Relaxed structures: Ga3AlN4

The amount of Sn in Ga3AlN4 was varied, by putting it in place of one Ga atom in cells of 32 and 16 atoms. In each cell the atoms and the lattice relaxed.

Sn substituting for Ga in Ga3AlN4 (P-43m), 8.33% Sn, spin-polarized, relaxed in PBEsol (VASP):
{"group": "I-42m", "cell": {"a": 9.018, "c": 9.017}, "sites": [["Al", "8i", 0.2468, 0.2468, 0.4993], ["Ga", "2b", 0, 0, 0.5], ["Ga", "4c", 0, 0.5, 0], ["Ga", "16j", 0.0011, 0.2532, 0.7469], ["N", "8i", 0.1264, 0.1264, 0.6225], ["N", "8i", 0.1357, 0.1357, 0.1305], ["N", "16j", 0.1266, 0.3722, 0.8787], ["Sn", "2a", 0, 0, 0]]}

Sn substituting for Ga in Ga3AlN4 (P-43m), 16.7% Sn, relaxed in PBEsol (VASP):
{"group": "I-4m2", "cell": {"a": 6.44, "c": 9.073}, "sites": [["Al", "4e", 0, 0, 0.2485], ["Ga", "2d", 0, 0.5, 0.75], ["Ga", "8g", 0.248, 0.248, 0], ["N", "8i", 0, 0.2321, 0.3787], ["N", "8i", 0, 0.245, 0.872], ["Sn", "2c", 0, 0.5, 0.25]]}
